Relaxed structures: Ca3Mg2Al

One point defect at a time was put into Ca3Mg2Al: Mg vacancy (next to 8 Ca and 6 Mg); Mg-on-Al antisite. The perfect cell has 48 atoms. Its lattice was held, and the atoms relaxed.

Ca3Mg2Al (P2/m), relaxed in r2SCAN:
{"group": "P2/m", "cell": {"a": 5.415, "b": 7.933, "c": 8.582, "beta": 108.39}, "sites": [["Al", "2n", 0.1597, 0.5, 0.3172], ["Ca", "2i", 0, 0.2585, 0], ["Ca", "4o", 0.3281, 0.2677, 0.6568], ["Mg", "1d", 0.5, 0, 0], ["Mg", "1e", 0.5, 0.5, 0], ["Mg", "2m", 0.166, 0, 0.3312]]}

Ca3Mg2Al (P2/m), relaxed in PBEsol:
{"group": "P2/m", "cell": {"a": 5.351, "b": 7.852, "c": 8.476, "beta": 108.4}, "sites": [["Al", "2n", 0.1589, 0.5, 0.3199], ["Ca", "2i", 0, 0.2591, 0], ["Ca", "4o", 0.329, 0.2675, 0.6572], ["Mg", "1d", 0.5, 0, 0], ["Mg", "1e", 0.5, 0.5, 0], ["Mg", "2m", 0.1651, 0, 0.3312]]}

A neutral Mg vacancy (next to 8 Ca and 6 Mg) in Ca3Mg2Al (P2/m), 48-atom cell, relaxed in r2SCAN (doubtful: the result may have an error that comes from the set-up or the analysis):
{"group": "C2/m", "cell": {"a": 17.164, "b": 15.866, "c": 11.502, "beta": 116.68}, "sites": [["Al", "8j", 0.0064, 0.2517, 0.8284], ["Al", "8j", 0.2428, 0.2511, 0.6696], ["Ca", "8j", 0.1207, 0.135, 0.0843], ["Ca", "8j", 0.1225, 0.3733, 0.7448], ["Ca", "8j", 0.1226, 0.3649, 0.087], ["Ca", "8j", 0.1254, 0.1294, 0.7515], ["Ca", "8j", 0.1285, 0.3676, 0.4139], ["Ca", "8j", 0.1287, 0.1354, 0.4142], ["Mg", "2c", 0, 0, 0.5], ["Mg", "4e", 0.25, 0.25, 0], ["Mg", "4h", 0, 0.2437, 0.5], ["Mg", "4i", 0.0007, 0, 0.1691], ["Mg", "4i", 0.0013, 0.5, 0.8465], ["Mg", "4i", 0.2412, 0, 0.3253], ["Mg", "4i", 0.2483, 0, 0.6662], ["Mg", "4i", 0.2493, 0.5, 0.9973]]}

A neutral Mg vacancy (next to 8 Ca and 6 Mg) in Ca3Mg2Al (P2/m), 48-atom cell, relaxed in PBEsol (doubtful: the result may have an error that comes from the set-up or the analysis):
{"group": "C2/m", "cell": {"a": 16.951, "b": 15.704, "c": 11.362, "beta": 116.66}, "sites": [["Al", "8j", 0.0054, 0.2518, 0.8288], ["Al", "8j", 0.2439, 0.251, 0.6687], ["Ca", "8j", 0.1208, 0.135, 0.0844], ["Ca", "8j", 0.1226, 0.3732, 0.7447], ["Ca", "8j", 0.1228, 0.3651, 0.087], ["Ca", "8j", 0.1254, 0.1297, 0.7514], ["Ca", "8j", 0.1282, 0.368, 0.4142], ["Ca", "8j", 0.1285, 0.1352, 0.4143], ["Mg", "2c", 0, 0, 0.5], ["Mg", "4e", 0.25, 0.25, 0], ["Mg", "4h", 0, 0.2441, 0.5], ["Mg", "4i", 0.0002, 0, 0.1685], ["Mg", "4i", 0.0013, 0.5, 0.8456], ["Mg", "4i", 0.2416, 0, 0.3257], ["Mg", "4i", 0.2483, 0, 0.6665], ["Mg", "4i", 0.2495, 0.5, 0.9977]]}

A neutral Mg-on-Al antisite in Ca3Mg2Al (P2/m), 48-atom cell, relaxed in r2SCAN:
48
Lattice="-8.1223 -8.1436 0 -2.7074 8.1436 -7.9328 2.7074 -8.1436 -7.9328" pbc="T T T"
Ca -0.017 -0.004 -13.793
Ca -5.427 -5.335 -13.733
Ca -2.712 -2.779 -13.72
Mg -5.406 -8.13 -11.899
Al -2.718 -5.556 -11.899
Al -8.137 -5.546 -11.899
Al 0.065 -2.667 -11.899
Al -5.441 -2.55 -11.899
Mg -2.771 0.056 -11.899
Ca -5.427 -5.335 -10.065
Ca -2.712 -2.779 -10.078
Ca -5.414 -10.857 -9.976
Ca -2.704 -8.148 -9.983
Ca -0.066 -5.364 -10.004
Ca -8.122 -2.801 -10.033
Ca -5.414 0.002 -9.952
Ca -0.017 -0.004 -10.006
Ca -2.695 2.789 -10.024
Mg -5.397 -13.614 -7.985
Mg -0.034 -2.707 -7.952
Mg -2.676 -10.845 -7.928
Mg 0.01 -8.17 -7.936
Mg -5.425 -8.097 -7.934
Mg -8.105 -5.47 -7.88
Mg -2.722 -5.426 -7.947
Mg -5.384 -2.702 -7.937
Mg -8.133 0.047 -7.932
Mg -2.698 -0.026 -7.93
Mg -5.43 2.717 -7.918
Mg -2.742 5.436 -7.914
Ca -2.707 -8.142 -5.913
Ca -8.121 -2.713 -5.889
Ca 0.011 -0.08 -5.906
Ca -5.412 -0.005 -5.883
Ca -2.774 2.779 -5.861
Ca -5.415 -10.945 -5.833
Ca 0.012 -5.354 -5.842
Ca -5.343 -5.344 -5.836
Ca -2.707 -2.799 -5.797
Mg -5.376 -8.164 -3.966
Al -2.647 -5.586 -3.966
Mg -8.138 -5.474 -3.966
Al -5.479 -2.623 -3.966
Al 0.012 -2.643 -3.966
Mg -2.696 0.021 -3.966
Ca -5.343 -5.344 -2.097
Ca -2.707 -2.799 -2.136
Ca 0.011 -0.08 -2.027

A neutral Mg-on-Al antisite in Ca3Mg2Al (P2/m), 48-atom cell, relaxed in PBEsol:
48
Lattice="-8.0263 -8.0423 0 -2.6755 8.0423 -7.8521 2.6754 -8.0423 -7.8521" pbc="T T T"
Ca -0.013 -0.003 -13.659
Ca -5.361 -5.27 -13.601
Ca -2.681 -2.745 -13.587
Mg -5.35 -8.018 -11.778
Al -8.034 -5.462 -11.778
Al -2.693 -5.461 -11.778
Al -5.374 -2.55 -11.778
Al 0.046 -2.635 -11.778
Mg -2.713 0.039 -11.778
Ca -5.361 -5.27 -9.955
Ca -2.681 -2.745 -9.969
Ca -5.35 -10.719 -9.885
Ca -2.674 -8.043 -9.888
Ca -0.065 -5.3 -9.91
Ca -8.028 -2.763 -9.935
Ca -5.349 0.002 -9.87
Ca -0.012 -0.003 -9.898
Ca -2.663 2.749 -9.928
Mg -5.34 -13.436 -7.896
Mg 0.001 -8.062 -7.853
Mg -2.682 -5.367 -7.863
Mg -5.329 -2.659 -7.857
Mg -0.026 -2.683 -7.871
Mg -8.028 0.038 -7.856
Mg -2.674 -0.02 -7.851
Mg -2.654 -10.701 -7.847
Mg -5.353 -8.004 -7.848
Mg -8.016 -5.393 -7.808
Mg -5.357 2.676 -7.842
Mg -2.702 5.36 -7.833
Ca -5.352 -10.805 -5.769
Ca -2.673 -8.04 -5.834
Ca -5.28 -5.279 -5.78
Ca 0.012 -5.293 -5.776
Ca -8.026 -2.677 -5.819
Ca 0.007 -0.081 -5.849
Ca -5.35 -0.001 -5.816
Ca -2.741 2.742 -5.794
Ca -2.675 -2.761 -5.746
Mg -5.327 -8.058 -3.926
Al -2.623 -5.482 -3.926
Mg -8.034 -5.403 -3.926
Al -5.397 -2.603 -3.926
Al 0.006 -2.627 -3.926
Mg -2.667 0.006 -3.926
Ca -5.28 -5.279 -2.072
Ca -2.675 -2.761 -2.106
Ca 0.007 -0.081 -2.003
